Computed properties of Ta3Mn3Sn2 (P-6m2)

This crystal was built from Ti3Mn3Sn2 (P-6m2; itself made from Mn3Sn by substitution) by replacing Ti by Ta.

We optimised the atoms and lattice with plane-wave PBE in GPAW, keeping the symmetry. For comparison we relaxed it with the machine-learned potential MACE-MPA-0 and AM05 (VASP).

Computing times, on virtual CPUs of a shared server
Method | k-points | One run
PBE (GPAW) | 8×8×9 | 2.7 min on 8 CPUs
AM05 (VASP) | 8×8×9 | not given
revTPSS (VASP) | 8×8×9 | not given
MACE-MPA-0 | n/a | under 1 s on 1 CPU
One run is the wall time to compute the 8-atom cell from scratch, at fixed geometry with those k-points, plus any analysis of its bands, orbitals and charges, which differs between methods.

The density of states is a broadened average over interpolated bands, and can be 20% or more from the value at the Fermi level itself. The formation energy's elemental references include antiferromagnetic fcc Mn. The spins were started parallel, and another order may lie lower.

Formation energy (eV/atom): PBE gives 0.126, MACE-MPA-0 gives 0.107, AM05 gives 0.119
Spin moment per atom (μB): PBE gives 0.64, AM05 gives 0.63
Volume per atom (Å³): PBE gives 16.83, MACE-MPA-0 gives 17.26, AM05 gives 16.13
Bulk modulus (GPa): MACE-MPA-0 gives 107
Density of states at E_F (states/eV per atom): PBE gives 0.84, AM05 gives 0.85

It has no band gap in PBE, and the states at the Fermi level are mainly Mn d and Ta d. Local-orbital PBEsol in the program CP2K has no result, as it didn't converge within the allowed steps.

At 0 K, MACE-MPA-0 finds no imaginary vibration in a supercell of 64 atoms. In PBE it is unstable against its elements.

{"space_group": "P-6m2 (No. 187)", "abc_angstrom": [5.794, 5.794, 4.631], "angles": [90, 90, 120], "sites": [["Ta", "3j", 0.158, 0.316, 0], ["Mn", "3k", 0.2979, 0.149, 0.5], ["Sn", "1e", 0.6667, 0.3333, 0], ["Sn", "1d", 0.3333, 0.6667, 0.5]]}